Relaxed structures: V4Mn

In V4Mn, every V atom was replaced by Ti or Nb. Each began in the structure of V4Mn, and the atoms and the lattice relaxed within its symmetry.

Ti4Mn (I4/m), relaxed in PBEsol:
{"group": "I4/m", "cell": {"a": 7.093, "c": 2.994}, "sites": [["Mn", "2a", 0, 0, 0], ["Ti", "8h", 0.0865, 0.7268, 0.5]]}

Ti4Mn (I4/m), relaxed in r2SCAN+rVV10:
{"group": "I4/m", "cell": {"a": 7.16, "c": 3.016}, "sites": [["Mn", "2a", 0, 0, 0], ["Ti", "8h", 0.0863, 0.7284, 0.5]]}

Ti4Mn (I4/m), relaxed in HSE06:
{"group": "I4/m", "cell": {"a": 7.202, "c": 3.005}, "sites": [["Mn", "2a", 0, 0, 0], ["Ti", "8h", 0.0858, 0.7313, 0.5]]}

Nb4Mn (I4/m), relaxed in PBEsol:
{"group": "I4/m", "cell": {"a": 7.134, "c": 3.161}, "sites": [["Mn", "2a", 0, 0, 0], ["Nb", "8h", 0.0959, 0.7098, 0.5]]}

Nb4Mn (I4/m), relaxed in r2SCAN+rVV10:
{"group": "I4/m", "cell": {"a": 7.191, "c": 3.172}, "sites": [["Mn", "2a", 0, 0, 0], ["Nb", "8h", 0.0945, 0.7112, 0.5]]}

Nb4Mn (I4/m), relaxed in HSE06:
{"group": "I4/m", "cell": {"a": 7.221, "c": 3.154}, "sites": [["Mn", "2a", 0, 0, 0], ["Nb", "8h", 0.092, 0.7136, 0.5]]}

Nb4Mn (I4/m), held on the lattice of V4Mn, relaxed in r2SCAN:
{"group": "I4/m", "cell": {"a": 6.595, "c": 2.89}, "sites": [["Mn", "2a", 0, 0, 0], ["Nb", "8h", 0.0982, 0.7077, 0.5]]}

Nb4Mn (I4/m), held on the lattice of V4Mn, relaxed in PBEsol:
{"group": "I4/m", "cell": {"a": 6.536, "c": 2.877}, "sites": [["Mn", "2a", 0, 0, 0], ["Nb", "8h", 0.0985, 0.7071, 0.5]]}

Nb4Mn (I4/m), held on the lattice of V4Mn, relaxed in r2SCAN+rVV10:
{"group": "I4/m", "cell": {"a": 6.578, "c": 2.882}, "sites": [["Mn", "2a", 0, 0, 0], ["Nb", "8h", 0.0983, 0.7076, 0.5]]}

Nb4Mn (I4/m), held on the lattice of V4Mn, relaxed in HSE06:
{"group": "I4/m", "cell": {"a": 6.587, "c": 2.858}, "sites": [["Mn", "2a", 0, 0, 0], ["Nb", "8h", 0.0974, 0.7089, 0.5]]}
